Relaxed structures: La4SbP2Se

In La4SbP2Se, every Se atom was replaced by S or Te. Each began in the structure of La4SbP2Se, and the atoms and the lattice relaxed within its symmetry.

La4SbP2Se (P2/m), relaxed in r2SCAN+SOC (our DFT code):
{"group": "P2/m", "cell": {"a": 7.562, "b": 4.372, "c": 7.644, "beta": 109.27}, "sites": [["La", "2m", 0.2465, 0, 0.7321], ["La", "2n", 0.2594, 0.5, 0.2685], ["P", "1f", 0, 0.5, 0.5], ["P", "1g", 0.5, 0, 0.5], ["Sb", "1a", 0, 0, 0], ["Se", "1e", 0.5, 0.5, 0]]}

La4SbP2Se (P2/m), relaxed in MS0 (VASP):
{"group": "P2/m", "cell": {"a": 7.545, "b": 4.355, "c": 7.616, "beta": 109.25}, "sites": [["La", "2m", 0.2458, 0, 0.7317], ["La", "2n", 0.2589, 0.5, 0.268], ["P", "1f", 0, 0.5, 0.5], ["P", "1g", 0.5, 0, 0.5], ["Sb", "1a", 0, 0, 0], ["Se", "1e", 0.5, 0.5, 0]]}

La4SbP2Se (P2/m), relaxed in LDA (CP2K):
{"group": "P2/m", "cell": {"a": 7.419, "b": 4.287, "c": 7.499, "beta": 109.3}, "sites": [["La", "2m", 0.2479, 0, 0.7332], ["La", "2n", 0.26, 0.5, 0.2681], ["P", "1f", 0, 0.5, 0.5], ["P", "1g", 0.5, 0, 0.5], ["Sb", "1a", 0, 0, 0], ["Se", "1e", 0.5, 0.5, 0]]}

La4SbP2S (P2/m), relaxed in PBEsol (our DFT code):
{"group": "P2/m", "cell": {"a": 7.405, "b": 4.281, "c": 7.461, "beta": 109.38}, "sites": [["La", "2m", 0.2532, 0, 0.7383], ["La", "2n", 0.263, 0.5, 0.2658], ["P", "1f", 0, 0.5, 0.5], ["P", "1g", 0.5, 0, 0.5], ["S", "1e", 0.5, 0.5, 0], ["Sb", "1a", 0, 0, 0]]}

La4SbP2S (P2/m), relaxed in r2SCAN+SOC (our DFT code):
{"group": "P2/m", "cell": {"a": 7.515, "b": 4.346, "c": 7.571, "beta": 109.35}, "sites": [["La", "2m", 0.2516, 0, 0.7373], ["La", "2n", 0.2621, 0.5, 0.2658], ["P", "1f", 0, 0.5, 0.5], ["P", "1g", 0.5, 0, 0.5], ["S", "1e", 0.5, 0.5, 0], ["Sb", "1a", 0, 0, 0]]}

La4SbP2S (P2/m), relaxed in MS0 (VASP):
{"group": "P2/m", "cell": {"a": 7.499, "b": 4.329, "c": 7.542, "beta": 109.34}, "sites": [["La", "2m", 0.2509, 0, 0.737], ["La", "2n", 0.2615, 0.5, 0.2654], ["P", "1f", 0, 0.5, 0.5], ["P", "1g", 0.5, 0, 0.5], ["S", "1e", 0.5, 0.5, 0], ["Sb", "1a", 0, 0, 0]]}

La4SbP2S (P2/m), relaxed in HSE06 (our DFT code):
{"group": "P2/m", "cell": {"a": 7.482, "b": 4.326, "c": 7.538, "beta": 109.3}, "sites": [["La", "2m", 0.2513, 0, 0.7372], ["La", "2n", 0.2618, 0.5, 0.2658], ["P", "1f", 0, 0.5, 0.5], ["P", "1g", 0.5, 0, 0.5], ["S", "1e", 0.5, 0.5, 0], ["Sb", "1a", 0, 0, 0]]}

La4SbP2S (P2/m), relaxed in LDA (CP2K):
{"group": "P2/m", "cell": {"a": 7.372, "b": 4.263, "c": 7.428, "beta": 109.39}, "sites": [["La", "2m", 0.2531, 0, 0.7386], ["La", "2n", 0.2626, 0.5, 0.2653], ["P", "1f", 0, 0.5, 0.5], ["P", "1g", 0.5, 0, 0.5], ["S", "1e", 0.5, 0.5, 0], ["Sb", "1a", 0, 0, 0]]}

La4SbP2Te (P2/m), relaxed in PBEsol (our DFT code):
{"group": "P2/m", "cell": {"a": 7.53, "b": 4.348, "c": 7.679, "beta": 109.05}, "sites": [["La", "2m", 0.2386, 0, 0.7233], ["La", "2n", 0.2557, 0.5, 0.2736], ["P", "1f", 0, 0.5, 0.5], ["P", "1g", 0.5, 0, 0.5], ["Sb", "1a", 0, 0, 0], ["Te", "1e", 0.5, 0.5, 0]]}

La4SbP2Te (P2/m), relaxed in r2SCAN+SOC (our DFT code):
{"group": "P2/m", "cell": {"a": 7.652, "b": 4.418, "c": 7.786, "beta": 109.08}, "sites": [["La", "2m", 0.2376, 0, 0.7229], ["La", "2n", 0.2549, 0.5, 0.2733], ["P", "1f", 0, 0.5, 0.5], ["P", "1g", 0.5, 0, 0.5], ["Sb", "1a", 0, 0, 0], ["Te", "1e", 0.5, 0.5, 0]]}

La4SbP2Te (P2/m), relaxed in MS0 (VASP):
{"group": "P2/m", "cell": {"a": 7.625, "b": 4.4, "c": 7.756, "beta": 109.07}, "sites": [["La", "2m", 0.2375, 0, 0.7231], ["La", "2n", 0.2547, 0.5, 0.2728], ["P", "1f", 0, 0.5, 0.5], ["P", "1g", 0.5, 0, 0.5], ["Sb", "1a", 0, 0, 0], ["Te", "1e", 0.5, 0.5, 0]]}

La4SbP2Te (P2/m), relaxed in HSE06 (our DFT code):
{"group": "P2/m", "cell": {"a": 7.614, "b": 4.396, "c": 7.751, "beta": 109.01}, "sites": [["La", "2m", 0.2374, 0, 0.723], ["La", "2n", 0.255, 0.5, 0.2731], ["P", "1f", 0, 0.5, 0.5], ["P", "1g", 0.5, 0, 0.5], ["Sb", "1a", 0, 0, 0], ["Te", "1e", 0.5, 0.5, 0]]}

La4SbP2Te (P2/m), relaxed in LDA (CP2K):
{"group": "P2/m", "cell": {"a": 7.506, "b": 4.331, "c": 7.64, "beta": 109.07}, "sites": [["La", "2m", 0.2384, 0, 0.7234], ["La", "2n", 0.2554, 0.5, 0.2732], ["P", "1f", 0, 0.5, 0.5], ["P", "1g", 0.5, 0, 0.5], ["Sb", "1a", 0, 0, 0], ["Te", "1e", 0.5, 0.5, 0]]}

La4SbP2Te (P2/m), held on the lattice of La4SbP2Se, relaxed in r2SCAN (our DFT code):
{"group": "P2/m", "cell": {"a": 7.563, "b": 4.372, "c": 7.645, "beta": 109.27}, "sites": [["La", "2m", 0.2383, 0, 0.7235], ["La", "2n", 0.2551, 0.5, 0.2731], ["P", "1f", 0, 0.5, 0.5], ["P", "1g", 0.5, 0, 0.5], ["Sb", "1a", 0, 0, 0], ["Te", "1e", 0.5, 0.5, 0]]}

La4SbP2Te (P2/m), held on the lattice of La4SbP2Se, relaxed in PBEsol (our DFT code):
{"group": "P2/m", "cell": {"a": 7.448, "b": 4.306, "c": 7.536, "beta": 109.28}, "sites": [["La", "2m", 0.2392, 0, 0.7238], ["La", "2n", 0.2559, 0.5, 0.2734], ["P", "1f", 0, 0.5, 0.5], ["P", "1g", 0.5, 0, 0.5], ["Sb", "1a", 0, 0, 0], ["Te", "1e", 0.5, 0.5, 0]]}

La4SbP2Te (P2/m), held on the lattice of La4SbP2Se, relaxed in r2SCAN+SOC (our DFT code):
{"group": "P2/m", "cell": {"a": 7.562, "b": 4.371, "c": 7.644, "beta": 109.27}, "sites": [["La", "2m", 0.2383, 0, 0.7235], ["La", "2n", 0.2551, 0.5, 0.2732], ["P", "1f", 0, 0.5, 0.5], ["P", "1g", 0.5, 0, 0.5], ["Sb", "1a", 0, 0, 0], ["Te", "1e", 0.5, 0.5, 0]]}

La4SbP2Te (P2/m), held on the lattice of La4SbP2Se, relaxed in MS0 (VASP):
{"group": "P2/m", "cell": {"a": 7.545, "b": 4.356, "c": 7.616, "beta": 109.26}, "sites": [["La", "2m", 0.2383, 0, 0.7238], ["La", "2n", 0.2549, 0.5, 0.2726], ["P", "1f", 0, 0.5, 0.5], ["P", "1g", 0.5, 0, 0.5], ["Sb", "1a", 0, 0, 0], ["Te", "1e", 0.5, 0.5, 0]]}

La4SbP2Te (P2/m), held on the lattice of La4SbP2Se, relaxed in HSE06 (our DFT code):
{"group": "P2/m", "cell": {"a": 7.528, "b": 4.352, "c": 7.611, "beta": 109.21}, "sites": [["La", "2m", 0.2382, 0, 0.7236], ["La", "2n", 0.2552, 0.5, 0.273], ["P", "1f", 0, 0.5, 0.5], ["P", "1g", 0.5, 0, 0.5], ["Sb", "1a", 0, 0, 0], ["Te", "1e", 0.5, 0.5, 0]]}

La4SbP2Te (P2/m), held on the lattice of La4SbP2Se, relaxed in LDA (CP2K):
{"group": "P2/m", "cell": {"a": 7.419, "b": 4.288, "c": 7.499, "beta": 109.3}, "sites": [["La", "2m", 0.2391, 0, 0.724], ["La", "2n", 0.2556, 0.5, 0.273], ["P", "1f", 0, 0.5, 0.5], ["P", "1g", 0.5, 0, 0.5], ["Sb", "1a", 0, 0, 0], ["Te", "1e", 0.5, 0.5, 0]]}
